Relaxed structures: SnGe2SiO8

In SnGe2SiO8, a fraction x of the Sn atoms was replaced by Hf. Every composition used one cell of 24 atoms with 2 of these sites, and the atoms and the lattice relaxed.

HfSnGe4Si2O16 (C2/m), relaxed in r2SCAN (VASP):
{"group": "C2/m", "cell": {"a": 8.856, "b": 5.822, "c": 9.992, "beta": 115.98}, "sites": [["Ge", "8j", 0.1156, 0.2511, 0.7306], ["Hf", "2b", 0, 0.5, 0], ["O", "4i", 0.0682, 0.5, 0.8256], ["O", "4i", 0.0691, 0, 0.8265], ["O", "4i", 0.1716, 0, 0.6367], ["O", "4i", 0.1716, 0.5, 0.6356], ["O", "8j", 0.1142, 0.2499, 0.4112], ["O", "8j", 0.1649, 0.2506, 0.1108], ["Si", "4i", 0.2498, 0, 0.5001], ["Sn", "2a", 0, 0, 0]]}
